Relaxed structures: MnTe5

In MnTe5, every Mn atom was replaced by Cr, Fe or Co. Each began in the structure of MnTe5, and the atoms and the lattice relaxed within its symmetry.

MnTe5 (Cmmm), spin-polarized, not the ground state, relaxed in r2SCAN (VASP):
{"group": "Cmmm", "cell": {"a": 4.139, "b": 15.2, "c": 6.097}, "sites": [["Mn", "2a", 0, 0, 0], ["Te", "2d", 0, 0, 0.5], ["Te", "4i", 0, 0.3705, 0], ["Te", "4j", 0, 0.3558, 0.5]]}

FeTe5 (Cmmm), spin-polarized, unstable to distortion according to a learned potential, relaxed in r2SCAN (VASP) (doubtful):
{"group": "Cmmm", "cell": {"a": 4.063, "b": 15.185, "c": 6.063}, "sites": [["Fe", "2a", 0, 0, 0], ["Te", "2d", 0, 0, 0.5], ["Te", "4i", 0, 0.3758, 0], ["Te", "4j", 0, 0.3542, 0.5]]}
